Relaxed structures: Nd2CuO4

Shear strain was applied to Nd2CuO4 between [100] and [001]. The strain is the decrease of the right angle between them, in hundredths of a radian. Only the atoms relaxed in the strained cells.

Nd2CuO4 (I4/mmm), +1.8% shear strain between [100] and [001], spin-polarized, relaxed in PBE (VASP):
{"group": "C2/m", "cell": {"a": 12.552, "b": 3.953, "c": 3.953, "beta": 107.32}, "sites": [["Cu", "2a", 0, 0, 0], ["Nd", "4i", 0.1472, 0.5, 0.6499], ["O", "2b", 0, 0.5, 0], ["O", "2c", 0, 0, 0.5], ["O", "4i", 0.25, 0, 0.7505]]}

Nd2CuO4 (I4/mmm), +3.6% shear strain between [100] and [001], spin-polarized, relaxed in PBE (VASP):
{"group": "C2/m", "cell": {"a": 12.486, "b": 3.953, "c": 3.953, "beta": 106.38}, "sites": [["Cu", "2a", 0, 0, 0], ["Nd", "4i", 0.1472, 0.5, 0.6525], ["O", "2b", 0, 0.5, 0], ["O", "2c", 0, 0, 0.5], ["O", "4i", 0.2499, 0, 0.751]]}

Nd2CuO4 (I4/mmm), +5.4% shear strain between [100] and [001], spin-polarized, relaxed in PBE (VASP):
{"group": "C2/m", "cell": {"a": 12.42, "b": 3.953, "c": 3.954, "beta": 105.44}, "sites": [["Cu", "2a", 0, 0, 0], ["Nd", "4i", 0.1472, 0.5, 0.6552], ["O", "2b", 0, 0.5, 0], ["O", "2c", 0, 0, 0.5], ["O", "4i", 0.2498, 0, 0.7516]]}
